Lu2Ru3Pt3B4 (P6/mmm)

Lu2Ru3Pt3B4 was built from La2Ru3Pt3B4 (P6/mmm; itself made from PrIr3B2 by substitution) by replacing La by Lu.

Method
GPAW relaxed the cell in PBEsol, with GPAW's PBE PAW data sets, plane waves to 550 eV, Gaussian smearing of 0.1 eV. A copy was also relaxed with the machine-learned potential SevenNet-l3i5.

Computing times, on virtual CPUs of a shared server
Method | k-points | One run
PBEsol (GPAW) | 7×7×6 | 2.4 min on 8 CPUs
SevenNet-l3i5 | n/a | under 1 s on 1 CPU
One run is the wall time to compute the 12-atom cell from scratch, at fixed geometry with those k-points, plus any analysis of its bands, orbitals and charges, which differs between methods.

The density of states is a broadened average over interpolated bands, and can be 20% or more from the value at the Fermi level itself.

Properties
Formation energy (eV/atom): PBEsol gives −0.526, SevenNet-l3i5 gives −0.559
Volume per atom (Å³): PBEsol gives 13.17, SevenNet-l3i5 gives 13.62
Bulk modulus (GPa): SevenNet-l3i5 gives 196
Density of states within 0.4 eV of E_F (states/eV per atom): PBEsol gives 0.48

It has no band gap in PBEsol.

Stability
At 0 K, SevenNet-l3i5 finds it unstable, with imaginary vibration at the zone centre (down to 78i cm⁻¹).

Structure
The crystal is hexagonal, P6/mmm (No. 191), with a = 5.356 Å, c = 6.363 Å. Its sites are B 4h (1/3, 2/3, 0.259); Ru 3g (0, 1/2, 1/2); Lu 2e (0, 0, 0.260); Pt 3f (0, 1/2, 0).